Computed properties of In2AlN2P (Cm)

The starting structure is that of InN (P6_3mc), with 1/3 of the In replaced by Al and 1/3 of the N replaced by P in one ordered arrangement.

r2SCAN: meta-GGA DFT (VASP), gave the structure
HSE06: hybrid DFT (VASP), at the r2SCAN geometry
PBEsol: plane-wave DFT (VASP), relaxed for itself

Computing times, on virtual CPUs of a shared Intel Xeon server
Method | k-points | One run
r2SCAN (VASP) | 7×7×3 | 3 min on 6 CPUs
PBEsol (VASP) | 7×7×3 | 3.4 min on 2 CPUs
MS2 (VASP) | 7×7×3 | 8.3 min on 2 CPUs
HSE06 (VASP) | 4×4×2 | 13 min on 16 CPUs
One run is the wall time to compute the 12-atom cell from scratch, at fixed geometry with those k-points, plus any analysis of its bands, orbitals and charges, which differs between methods.

The formation energy's elemental references include orthorhombic P.

{"space_group": "Cm (No. 8)", "abc_angstrom": [13.156, 3.671, 8.699], "angles": [90, 105.48, 90], "sites": [["N", "2a", 0.1574, 0, 0.1782], ["N", "2a", 0.4178, 0, 0.2191], ["N", "2a", 0.4891, 0, 0.8455], ["N", "2a", 0.8227, 0, 0.5035], ["Al", "2a", 0.2767, 0, 0.0884], ["Al", "2a", 0.5976, 0, 0.7474], ["P", "2a", 0.763, 0, 0.9234], ["P", "2a", 0.0961, 0, 0.586], ["In", "2a", 0.5553, 0, 0.1066], ["In", "2a", 0.896, 0, 0.7622], ["In", "2a", 0.9357, 0, 0.3619], ["In", "2a", 0.2327, 0, 0.4378]]}

Property | Method and value
Band gap (eV) | r2SCAN gives 0.09, HSE06 gives 0.55, PBEsol gives 0.00
Formation energy (eV/atom) | r2SCAN gives −0.398, PBEsol gives −0.272
Volume per atom (Å³) | r2SCAN gives 16.87, PBEsol gives 16.76

The r2SCAN gap is so narrow that the bands may be crossed or inverted.

At 0 K, the machine-learned potential SevenNet-0+D3(BJ) finds no imaginary vibration in a supercell of 48 atoms.